Relaxed structures: HfVGe

In HfVGe, a fraction x of the Ge atoms was replaced by Si. Every composition used one cell of 12 atoms with 4 of these sites, and the atoms and the lattice relaxed.

HfVGe (Fmmm), relaxed in r2SCAN (VASP):
{"group": "Fmmm", "cell": {"a": 5.233, "b": 5.234, "c": 14.357}, "sites": [["Ge", "8i", 0, 0, 0.3718], ["Hf", "8i", 0, 0, 0.1769], ["V", "8e", 0.25, 0.25, 0]]}

HfVGe (started in Fmmm), relaxed in PBEsol (VASP) (doubtful: it relaxed to a cell whose proportions differ from the given one's by over 8%):
{"group": "I4/mmm", "cell": {"a": 3.677, "c": 14.263}, "sites": [["Ge", "4e", 0, 0, 0.3719], ["Hf", "4e", 0, 0, 0.1769], ["V", "4c", 0, 0.5, 0]]}

Hf4V4SiGe3 (Amm2), relaxed in PBEsol (VASP) (doubtful: it relaxed to a cell whose proportions differ from the given one's by over 8%):
{"group": "Amm2", "cell": {"a": 5.187, "b": 5.187, "c": 14.226}, "sites": [["Ge", "2a", 0, 0, 0.3722], ["Ge", "2a", 0, 0, 0.6271], ["Ge", "2b", 0.5, 0, 0.129], ["Hf", "2a", 0, 0, 0.1767], ["Hf", "2a", 0, 0, 0.8235], ["Hf", "2b", 0.5, 0, 0.3239], ["Hf", "2b", 0.5, 0, 0.679], ["Si", "2b", 0.5, 0, 0.8725], ["V", "8f", 0.2529, 0.2471, 0.999]]}

Hf4V4Si3Ge (Amm2), relaxed in PBEsol (VASP) (doubtful: it relaxed to a cell whose proportions differ from the given one's by over 8%):
{"group": "Amm2", "cell": {"a": 5.159, "b": 5.16, "c": 14.148}, "sites": [["Ge", "2b", 0.5, 0, 0.1276], ["Hf", "2a", 0, 0, 0.1778], ["Hf", "2a", 0, 0, 0.8225], ["Hf", "2b", 0.5, 0, 0.3245], ["Hf", "2b", 0.5, 0, 0.6782], ["Si", "2a", 0, 0, 0.3721], ["Si", "2a", 0, 0, 0.6273], ["Si", "2b", 0.5, 0, 0.8737], ["V", "8f", 0.2474, 0.2474, 0.4991]]}

HfVSi (Fmmm), relaxed in r2SCAN (VASP):
{"group": "Fmmm", "cell": {"a": 5.178, "b": 5.179, "c": 14.184}, "sites": [["Hf", "8i", 0, 0, 0.1771], ["Si", "8i", 0, 0, 0.3731], ["V", "8e", 0.25, 0.25, 0]]}

HfVSi (Fmmm), relaxed in PBEsol (VASP) (doubtful: it relaxed to a cell whose proportions differ from the given one's by over 8%):
{"group": "Fmmm", "cell": {"a": 5.145, "b": 5.146, "c": 14.109}, "sites": [["Hf", "8i", 0, 0, 0.1773], ["Si", "8i", 0, 0, 0.373], ["V", "8e", 0.25, 0.25, 0]]}
